Relaxed structures: CdSe

Superlattices of CdSe and HgSe were built with (0001) interfaces. Each has n planes of Cd and then n of Hg, and n was varied. Each stands free: its atoms and lattice relaxed, so the two kinds of layer share one in-plane lattice. The two pure crystals are given unstrained, in the same structure.

CdHgSe2 (P3m1), 1 + 1 superlattice, relaxed in PBEsol (GPAW):
{"group": "P3m1", "cell": {"a": 4.324, "c": 7.055}, "sites": [["Cd", "1c", "2/3", "1/3", 0.9985], ["Hg", "1a", 0, 0, 0.5013], ["Se", "1a", 0, 0, 0.8789], ["Se", "1c", "2/3", "1/3", 0.373]]}

CdHgSe2 (P3m1), 2 + 2 superlattice, relaxed in PBEsol (GPAW):
{"group": "P3m1", "cell": {"a": 4.323, "c": 14.116}, "sites": [["Cd", "1a", 0, 0, 0.7511], ["Cd", "1c", "2/3", "1/3", 0.998], ["Hg", "1a", 0, 0, 0.249], ["Hg", "1c", "2/3", "1/3", 0.502], ["Se", "1a", 0, 0, 0.4377], ["Se", "1a", 0, 0, 0.938], ["Se", "1c", "2/3", "1/3", 0.1852], ["Se", "1c", "2/3", "1/3", 0.6908]]}

CdHgSe2 (P3m1), 3 + 3 superlattice, relaxed in PBEsol (GPAW):
{"group": "P3m1", "cell": {"a": 4.322, "c": 21.187}, "sites": [["Cd", "1a", 0, 0, 0.8332], ["Cd", "1c", "2/3", "1/3", 0.6684], ["Cd", "1c", "2/3", "1/3", 0.9977], ["Hg", "1a", 0, 0, 0.165], ["Hg", "1a", 0, 0, 0.5024], ["Hg", "1c", "2/3", "1/3", 0.3336], ["Se", "1a", 0, 0, 0.2908], ["Se", "1a", 0, 0, 0.6282], ["Se", "1a", 0, 0, 0.9578], ["Se", "1c", "2/3", "1/3", 0.1225], ["Se", "1c", "2/3", "1/3", 0.4593], ["Se", "1c", "2/3", "1/3", 0.793]]}

CdHgSe2 (P3m1), 4 + 4 superlattice, relaxed in PBEsol (GPAW):
{"group": "P3m1", "cell": {"a": 4.322, "c": 28.238}, "sites": [["Cd", "1a", 0, 0, 0.6271], ["Cd", "1a", 0, 0, 0.8742], ["Cd", "1c", "2/3", "1/3", 0.7507], ["Cd", "1c", "2/3", "1/3", 0.9975], ["Hg", "1a", 0, 0, 0.1229], ["Hg", "1a", 0, 0, 0.3759], ["Hg", "1c", "2/3", "1/3", 0.2494], ["Hg", "1c", "2/3", "1/3", 0.5026], ["Se", "1a", 0, 0, 0.2174], ["Se", "1a", 0, 0, 0.4702], ["Se", "1a", 0, 0, 0.7205], ["Se", "1a", 0, 0, 0.9676], ["Se", "1c", "2/3", "1/3", 0.0911], ["Se", "1c", "2/3", "1/3", 0.3438], ["Se", "1c", "2/3", "1/3", 0.5969], ["Se", "1c", "2/3", "1/3", 0.844]]}
